ZrRh2 (P63/mmc)

This crystal was built from NbRh2 (P63/mmc) by replacing Nb by Zr.

Structure relaxed by r2SCAN in our DFT code. Relaxed separately: the hybrid HSE06 (our DFT code).

Computing times, on virtual CPUs of a shared AMD EPYC server
Method | k-points | One run
r2SCAN (our DFT code) | 11×11×7 | 39 s on 1 CPU
r2SCAN+rVV10 (VASP) | 11×11×7 | not given
HSE06 (our DFT code) | 9×9×6 | 32 s on 6 CPUs
One run is the wall time to compute the 6-atom cell from scratch, at fixed geometry with those k-points, plus any analysis of its bands, orbitals and charges, which differs between methods.

The plasma energy is the unscreened one, from the bands' slopes on the Fermi surface, which was sampled on a fine grid of its own, and not on the k-mesh. It is not the plasmon's energy, which is shifted by transitions between bands. Among metals that have been measured, Drude fits to optical data mostly come within 10% of such values for simple and noble metals. They are up to about 40% lower for transition metals and their compounds, and lower still for strongly correlated ones. The mean over directions is a root mean square. The resistivity is only the part that phonons cause in a perfect, ordered crystal, by the Boltzmann equation with harmonic phonons and no thermal expansion. In tests, half of 74 compounds measured 1.1 to 2 times r2SCAN's value, or 1.2 to 2.1 times PBEsol's, in part from their defects. A quarter measured more, carbides often several times as much, and a few about a third less than was computed. The mean over directions is the inverse of the mean conductivity, and is near a polycrystal's value. HSE06 tends to make a metal's bands too wide and its moments too large, so a GGA is often nearer to measurement.

data_ZrRh2
_symmetry_space_group_name_H-M 'P63/mmc'
_symmetry_Int_Tables_number 194
_cell_length_a 4.486
_cell_length_b 4.486
_cell_length_c 5.523
_cell_angle_alpha 90
_cell_angle_beta 90
_cell_angle_gamma 120
loop_
_atom_site_label
_atom_site_fract_x
_atom_site_fract_y
_atom_site_fract_z
Zr1 0.3333 0.6667 0.25
Rh1 0 0 0
Rh2 0.6667 0.3333 0.25

Method | Formation energy (eV/atom) | Volume per atom (Å³) | Resistivity from phonons at 300 K (mean over directions), in μΩ cm | Drude plasma energy (mean over directions), in eV
r2SCAN | −0.790 | 16.04 | 28.4 | 3.62
HSE06 | −0.955 | 15.85 | n/a | n/a

It has no band gap in r2SCAN, and the states at the Fermi level are mainly Rh d. It has none in HSE06 either.

At 0 K, r2SCAN finds no imaginary vibration in a supercell of 192 atoms, though the machine-learned potential SevenNet-0 finds it unstable, with imaginary vibration in a supercell of 48 atoms (down to 41i cm⁻¹).